Sc6AlGaSi4 (C2/m)

This crystal was derived from Sc3AlSi2 (Immm) by replacing 50% of the Al by Ga in an ordered pattern.

Method
The geometry is from r2SCAN (500 eV cutoff) under symmetry constraints. Values from the hybrid HSE06, PBEsol and the machine-learned potential PET-OMat-S follow a separate relaxation.

Computing times, on virtual CPUs of a shared AMD EPYC server
Method | k-points | One run
r2SCAN | 6×6×6 | 1.7 min on 1 CPU
PBEsol | 6×6×6 | 60 s on 1 CPU
r2SCAN+D3(BJ)-ATM | 6×6×6 | 74 s on 1 CPU
HSE06 | 6×6×6 | 74 s on 8 CPUs
PET-OMat-S | n/a | under 1 s on 1 CPU
One run is the wall time to compute the 12-atom cell from scratch, at fixed geometry with those k-points, plus any analysis of its bands, orbitals and charges, which differs between methods.

HSE06 tends to make a metal's bands too wide and its moments too large, so a GGA is often nearer to measurement. The density of states is a broadened average over interpolated bands, and can be 20% or more from the value at the Fermi level itself.

Properties
Property | r2SCAN | HSE06 | PBEsol | PET-OMat-S
Formation energy (eV/atom) | −0.748 | −0.762 | −0.744 | −0.668
Volume per atom (Å³) | 18.68 | 18.64 | 18.22 | 18.89
Bulk modulus (GPa) | n/a | n/a | 98 | 91
Density of states within 0.4 eV of E_F (states/eV per atom) | 0.51 | 0.40 | 0.55 | n/a
Shear modulus (GPa) | n/a | n/a | 63 | 58
Debye temperature from elasticity (K) | n/a | n/a | 521 | 503

It has no band gap in r2SCAN, and the states at the Fermi level are mainly Sc d. It has none in HSE06 either.

Stability
At 0 K, r2SCAN finds no imaginary vibration at the zone centre.

Structure
data_Sc6AlGaSi4
_symmetry_space_group_name_H-M 'C2/m'
_symmetry_Int_Tables_number 12
_cell_length_a 5.599
_cell_length_b 14.322
_cell_length_c 5.598
_cell_angle_alpha 90
_cell_angle_beta 92.49
_cell_angle_gamma 90
loop_
_atom_site_label
_atom_site_fract_x
_atom_site_fract_y
_atom_site_fract_z
Ga1 0 0 0.5
Al1 0 0.5 0
Si1 0.2447 0.3663 0.2448
Sc1 0 0 0
Sc2 0 0.5 0.5
Sc3 0.2468 0.1743 0.2529